Relaxed structures: Y4Ir2Pd

In Y4Ir2Pd, a fraction x of the Ir atoms was replaced by Co. Every composition used one cell of 14 atoms with 4 of these sites, and the atoms and the lattice relaxed.

Y4Ir2Pd (C2/m), relaxed in r2SCAN:
{"group": "C2/m", "cell": {"a": 8.37, "b": 4.833, "c": 8.373, "beta": 109.49}, "sites": [["Ir", "4i", 0.25, 0.5, 0.249], ["Pd", "2a", 0, 0, 0], ["Y", "4i", 0.1223, 0.5, 0.8676], ["Y", "4i", 0.1272, 0, 0.3808]]}

Y4Ir2Pd (C2/m), relaxed in PBEsol:
{"group": "C2/m", "cell": {"a": 8.295, "b": 4.791, "c": 8.283, "beta": 109.54}, "sites": [["Ir", "4i", 0.2495, 0.5, 0.2475], ["Pd", "2a", 0, 0, 0], ["Y", "4i", 0.1222, 0.5, 0.8672], ["Y", "4i", 0.1273, 0, 0.381]]}

Y4Ir2Pd (C2/m), relaxed in HISS:
{"group": "C2/m", "cell": {"a": 8.361, "b": 4.831, "c": 8.363, "beta": 109.55}, "sites": [["Ir", "4i", 0.2493, 0.5, 0.2471], ["Pd", "2a", 0, 0, 0], ["Y", "4i", 0.1219, 0.5, 0.8662], ["Y", "4i", 0.1274, 0, 0.3816]]}

Y4Ir2Pd (C2/m), relaxed in HSE06:
{"group": "C2/m", "cell": {"a": 8.363, "b": 4.831, "c": 8.366, "beta": 109.53}, "sites": [["Ir", "4i", 0.2495, 0.5, 0.2476], ["Pd", "2a", 0, 0, 0], ["Y", "4i", 0.122, 0.5, 0.8667], ["Y", "4i", 0.1273, 0, 0.3813]]}

Y8CoIr3Pd2 (Pm), relaxed in PBEsol:
{"group": "Pm", "cell": {"a": 8.251, "b": 4.772, "c": 8.261, "beta": 109.55}, "sites": [["Co", "1a", 0.7554, 0, 0.2514], ["Ir", "1a", 0.2474, 0, 0.7497], ["Ir", "1b", 0.2479, 0.5, 0.2494], ["Ir", "1b", 0.7527, 0.5, 0.7507], ["Pd", "1a", 0.999, 0, 0.0003], ["Pd", "1b", 0.9989, 0.5, 0.4991], ["Y", "1a", 0.1304, 0, 0.3764], ["Y", "1a", 0.3843, 0, 0.1292], ["Y", "1a", 0.6202, 0, 0.8751], ["Y", "1a", 0.8644, 0, 0.6182], ["Y", "1b", 0.1328, 0.5, 0.8784], ["Y", "1b", 0.382, 0.5, 0.6268], ["Y", "1b", 0.6201, 0.5, 0.3712], ["Y", "1b", 0.8645, 0.5, 0.1241]]}

Y8CoIr3Pd2 (Pm), relaxed in HISS:
{"group": "Pm", "cell": {"a": 8.33, "b": 4.812, "c": 8.331, "beta": 109.55}, "sites": [["Co", "1a", 0.7562, 0, 0.2518], ["Ir", "1a", 0.2466, 0, 0.7492], ["Ir", "1b", 0.2474, 0.5, 0.2492], ["Ir", "1b", 0.7531, 0.5, 0.7509], ["Pd", "1a", 0.9988, 0, 0.0011], ["Pd", "1b", 0.9979, 0.5, 0.4979], ["Y", "1a", 0.133, 0, 0.3774], ["Y", "1a", 0.3855, 0, 0.129], ["Y", "1a", 0.6191, 0, 0.8752], ["Y", "1a", 0.8634, 0, 0.6187], ["Y", "1b", 0.1339, 0.5, 0.8786], ["Y", "1b", 0.3827, 0.5, 0.6273], ["Y", "1b", 0.6189, 0.5, 0.3706], ["Y", "1b", 0.8636, 0.5, 0.1232]]}

Y8CoIr3Pd2 (Pm), relaxed in HSE06:
{"group": "Pm", "cell": {"a": 8.333, "b": 4.813, "c": 8.335, "beta": 109.52}, "sites": [["Co", "1a", 0.7484, 0, 0.2442], ["Ir", "1a", 0.2505, 0, 0.7528], ["Ir", "1b", 0.2494, 0.5, 0.2476], ["Ir", "1b", 0.7506, 0.5, 0.7519], ["Pd", "1a", 0.9988, 0, 0.0013], ["Pd", "1b", 0.5023, 0.5, 0.0023], ["Y", "1a", 0.1249, 0, 0.3804], ["Y", "1a", 0.381, 0, 0.1359], ["Y", "1a", 0.6228, 0, 0.8677], ["Y", "1a", 0.8711, 0, 0.6152], ["Y", "1b", 0.1216, 0.5, 0.8667], ["Y", "1b", 0.3728, 0.5, 0.6177], ["Y", "1b", 0.6291, 0.5, 0.3806], ["Y", "1b", 0.8767, 0.5, 0.1356]]}

Y4CoIrPd (P2/m), relaxed in PBEsol:
{"group": "P2/m", "cell": {"a": 8.216, "b": 4.75, "c": 8.227, "beta": 109.55}, "sites": [["Co", "2m", 0.2443, 0, 0.7487], ["Ir", "2n", 0.2475, 0.5, 0.2491], ["Pd", "1a", 0, 0, 0], ["Pd", "1f", 0, 0.5, 0.5], ["Y", "2m", 0.1334, 0, 0.3804], ["Y", "2m", 0.3832, 0, 0.1267], ["Y", "2n", 0.1357, 0.5, 0.8763], ["Y", "2n", 0.3811, 0.5, 0.6284]]}

Y4CoIrPd (P2/m), relaxed in HISS:
{"group": "P2/m", "cell": {"a": 8.294, "b": 4.793, "c": 8.3, "beta": 109.58}, "sites": [["Co", "2m", 0.2433, 0, 0.748], ["Ir", "2n", 0.2471, 0.5, 0.249], ["Pd", "1a", 0, 0, 0], ["Pd", "1f", 0, 0.5, 0.5], ["Y", "2m", 0.1359, 0, 0.3807], ["Y", "2m", 0.3847, 0, 0.1264], ["Y", "2n", 0.1367, 0.5, 0.8771], ["Y", "2n", 0.3823, 0.5, 0.6294]]}

Y4CoIrPd (P2/m), relaxed in HSE06:
{"group": "P2/m", "cell": {"a": 8.301, "b": 4.794, "c": 8.301, "beta": 109.55}, "sites": [["Co", "2m", 0.2517, 0, 0.7562], ["Ir", "2n", 0.2492, 0.5, 0.2479], ["Pd", "1a", 0, 0, 0], ["Pd", "1e", 0.5, 0.5, 0], ["Y", "2m", 0.1265, 0, 0.3839], ["Y", "2m", 0.3803, 0, 0.1351], ["Y", "2n", 0.123, 0.5, 0.8642], ["Y", "2n", 0.3709, 0.5, 0.6184]]}

Y8Co3IrPd2 (Pm), relaxed in PBEsol:
{"group": "Pm", "cell": {"a": 8.172, "b": 4.729, "c": 8.186, "beta": 109.56}, "sites": [["Co", "1a", 0.2445, 0, 0.7486], ["Co", "1a", 0.7557, 0, 0.2514], ["Co", "1b", 0.7551, 0.5, 0.7517], ["Ir", "1b", 0.2472, 0.5, 0.2492], ["Pd", "1a", 0.9991, 0, 0.9992], ["Pd", "1b", 0.999, 0.5, 0.5001], ["Y", "1a", 0.1336, 0, 0.3815], ["Y", "1a", 0.3849, 0, 0.1262], ["Y", "1a", 0.6177, 0, 0.8713], ["Y", "1a", 0.8632, 0, 0.6217], ["Y", "1b", 0.1337, 0.5, 0.8748], ["Y", "1b", 0.3852, 0.5, 0.6308], ["Y", "1b", 0.6202, 0.5, 0.3742], ["Y", "1b", 0.8609, 0.5, 0.1193]]}

Y8Co3IrPd2 (Pm), relaxed in HISS:
{"group": "Pm", "cell": {"a": 8.248, "b": 4.772, "c": 8.265, "beta": 109.59}, "sites": [["Co", "1a", 0.2435, 0, 0.748], ["Co", "1a", 0.7567, 0, 0.2521], ["Co", "1b", 0.7559, 0.5, 0.7519], ["Ir", "1b", 0.2464, 0.5, 0.2489], ["Pd", "1a", 0.9979, 0, 0.998], ["Pd", "1b", 0.9989, 0.5, 0.5009], ["Y", "1a", 0.1361, 0, 0.3817], ["Y", "1a", 0.3861, 0, 0.1266], ["Y", "1a", 0.6153, 0, 0.8715], ["Y", "1a", 0.8609, 0, 0.6209], ["Y", "1b", 0.1365, 0.5, 0.8762], ["Y", "1b", 0.387, 0.5, 0.6311], ["Y", "1b", 0.6185, 0.5, 0.3729], ["Y", "1b", 0.8603, 0.5, 0.1193]]}

Y8Co3IrPd2 (Pm), relaxed in HSE06:
{"group": "Pm", "cell": {"a": 8.258, "b": 4.774, "c": 8.266, "beta": 109.54}, "sites": [["Co", "1a", 0.2442, 0, 0.7483], ["Co", "1a", 0.7561, 0, 0.2518], ["Co", "1b", 0.7552, 0.5, 0.7517], ["Ir", "1b", 0.2473, 0.5, 0.2492], ["Pd", "1a", 0.9977, 0, 0.9978], ["Pd", "1b", 0.9988, 0.5, 0.501], ["Y", "1a", 0.1352, 0, 0.3812], ["Y", "1a", 0.3854, 0, 0.1264], ["Y", "1a", 0.6164, 0, 0.8715], ["Y", "1a", 0.862, 0, 0.6212], ["Y", "1b", 0.1353, 0.5, 0.8761], ["Y", "1b", 0.386, 0.5, 0.6309], ["Y", "1b", 0.6192, 0.5, 0.3733], ["Y", "1b", 0.8612, 0.5, 0.1196]]}

Y4Co2Pd (C2/m), relaxed in r2SCAN:
{"group": "C2/m", "cell": {"a": 8.231, "b": 4.753, "c": 8.218, "beta": 109.51}, "sites": [["Co", "4i", 0.2485, 0.5, 0.245], ["Pd", "2a", 0, 0, 0], ["Y", "4i", 0.1206, 0.5, 0.8623], ["Y", "4i", 0.1283, 0, 0.3845]]}

Y4Co2Pd (C2/m), relaxed in PBEsol:
{"group": "C2/m", "cell": {"a": 8.144, "b": 4.704, "c": 8.127, "beta": 109.56}, "sites": [["Co", "4i", 0.2484, 0.5, 0.2444], ["Pd", "2a", 0, 0, 0], ["Y", "4i", 0.1207, 0.5, 0.8627], ["Y", "4i", 0.1282, 0, 0.3841]]}

Y4Co2Pd (C2/m), relaxed in HISS:
{"group": "C2/m", "cell": {"a": 8.225, "b": 4.751, "c": 8.201, "beta": 109.61}, "sites": [["Co", "4i", 0.2479, 0.5, 0.2434], ["Pd", "2a", 0, 0, 0], ["Y", "4i", 0.1201, 0.5, 0.8605], ["Y", "4i", 0.1288, 0, 0.3861]]}

Y4Co2Pd (C2/m), relaxed in HSE06:
{"group": "C2/m", "cell": {"a": 8.227, "b": 4.753, "c": 8.213, "beta": 109.56}, "sites": [["Co", "4i", 0.2482, 0.5, 0.2441], ["Pd", "2a", 0, 0, 0], ["Y", "4i", 0.1204, 0.5, 0.8616], ["Y", "4i", 0.1285, 0, 0.3851]]}
